Tetragonal CoRuNi2 from first principles

This crystal was derived from CoNi (P4/nmm) by making a 1 + 1 superlattice of Co and Ru (100) planes ({110} on the underlying cubic axes).

Method
We optimised the atoms and lattice with plane-wave r2SCAN in VASP, keeping the symmetry. For comparison we relaxed it with PBEsol (VASP), the machine-learned potential MACE-MPA-0 and mBEEF (VASP).

Computing times, on virtual CPUs of a shared Intel Xeon server
Method | k-points | One run
r2SCAN (VASP) | 16×16×6 | not given
r2SCAN (GPAW) | 16×16×6 | 6.5 min on 8 CPUs
PBEsol (VASP) | 16×16×6 | not given
r2SCAN+rVV10 (VASP) | 16×16×6 | not given
mBEEF (VASP) | 16×16×6 | not given
MACE-MPA-0 | n/a | under 1 s on 1 CPU
PBEsol+DMFT (w2dynamics) | 14×14×6 | not given
One run is the wall time to compute the 4-atom cell from scratch, at fixed geometry with those k-points, plus any analysis of its bands, orbitals and charges, which differs between methods. DMFT's k-points and times are for primitive cells, which can have fewer atoms, and one run covers its bands and all the iterations of its loop.

r2SCAN tends to overstate a metal's moments. mBEEF is a meta-GGA that was fitted to molecules, solids and adsorption together. The density of states is a broadened average over interpolated bands, and can be 20% or more from the value at the Fermi level itself. Bulk CoRuNi2 (1 + 1 superlattice) was computed with parallel spins. At its relaxed geometry under PBEsol, the lower of two antiparallel starts ends within 15 meV per magnetic atom, so the true order is left open. That test may not hold for r2SCAN, which finds much larger moments.

Structure
The crystal is tetragonal (P4mm). Its primitive cell in POSCAR format:
CoRuNi2
1.0
-2.5416 0 0
0 0 -2.5416
0 -7.0995 0
Ru Co Ni
1 1 2
Direct
0 0.5 0.1257
0.5 0 0.8617
0 0.5 0.6274
0.5 0 0.3852

Stability
At 0 K, MACE-MPA-0 finds no imaginary vibration in a supercell of 64 atoms. In r2SCAN it is unstable against its elements.

Properties
Property | r2SCAN | PBEsol | MACE-MPA-0 | mBEEF
Formation energy (eV/atom) | 0.124 | 0.098 | 0.106 | n/a
Spin moment per atom (μB) | 0.87 | 0.48 | n/a | 0.89
Volume per atom (Å³) | 11.46 | 11.13 | 11.78 | 11.43
Bulk modulus (GPa) | n/a | n/a | 224 | n/a
Density of states within 0.4 eV of E_F (states/eV per atom) | 1.19 | 1.44 | n/a | 1.06

It has no band gap in r2SCAN, and the states at the Fermi level are mainly Ni d, Ru d and Co d. Dynamical mean-field theory (PBEsol+DMFT in w2dynamics; U = 7.3 eV and J = 0.88 eV on Co d; U = 8.5 eV and J = 0.93 eV on Ni d; U = 4.7 eV and J = 0.62 eV on Ru d) describes the paramagnet at 600 K. Such results depend on U and J. The paramagnet is a Fermi liquid. It has a mass enhancement of 1.9 and no large unscreened d moment.